Relaxed structures: Sr2ZrTiO6

In Sr2ZrTiO6, every Sr atom was replaced by Ca, Ge or Ba. Each began in the structure of Sr2ZrTiO6, and the atoms and the lattice relaxed within its symmetry.

Sr2ZrTiO6 (Fm-3m), unstable to distortion according to a learned potential, relaxed in LAK (VASP):
{"group": "Fm-3m", "cell": {"a": 8.112}, "sites": [["O", "24e", 0, 0, 0.2429], ["Sr", "8c", 0.25, 0.25, 0.25], ["Ti", "4a", 0, 0, 0], ["Zr", "4b", 0, 0, 0.5]]}

Ca2ZrTiO6 (Fm-3m), unstable to distortion according to a learned potential, relaxed in LAK (VASP):
{"group": "Fm-3m", "cell": {"a": 8.016}, "sites": [["Ca", "8c", 0.25, 0.25, 0.25], ["O", "24e", 0, 0, 0.2428], ["Ti", "4a", 0, 0, 0], ["Zr", "4b", 0, 0, 0.5]]}

Ge2ZrTiO6 (Fm-3m), unstable to distortion according to a learned potential, relaxed in LAK (VASP):
{"group": "Fm-3m", "cell": {"a": 8.044}, "sites": [["Ge", "8c", 0.25, 0.25, 0.25], ["O", "24e", 0, 0, 0.2576], ["Ti", "4b", 0, 0, 0.5], ["Zr", "4a", 0, 0, 0]]}

Ba2ZrTiO6 (Fm-3m), relaxed in LAK (VASP):
{"group": "Fm-3m", "cell": {"a": 8.268}, "sites": [["Ba", "8c", 0.25, 0.25, 0.25], ["O", "24e", 0, 0, 0.2571], ["Ti", "4b", 0, 0, 0.5], ["Zr", "4a", 0, 0, 0]]}

Ca2ZrTiO6 (Fm-3m), held on the lattice of Sr2ZrTiO6, relaxed in PBE (VASP):
{"group": "Fm-3m", "cell": {"a": 8.111}, "sites": [["Ca", "8c", 0.25, 0.25, 0.25], ["O", "24e", 0, 0, 0.2571], ["Ti", "4b", 0, 0, 0.5], ["Zr", "4a", 0, 0, 0]]}

Ca2ZrTiO6 (Fm-3m), held on the lattice of Sr2ZrTiO6, relaxed in LAK (VASP):
{"group": "Fm-3m", "cell": {"a": 8.112}, "sites": [["Ca", "8c", 0.25, 0.25, 0.25], ["O", "24e", 0, 0, 0.2428], ["Ti", "4a", 0, 0, 0], ["Zr", "4b", 0, 0, 0.5]]}
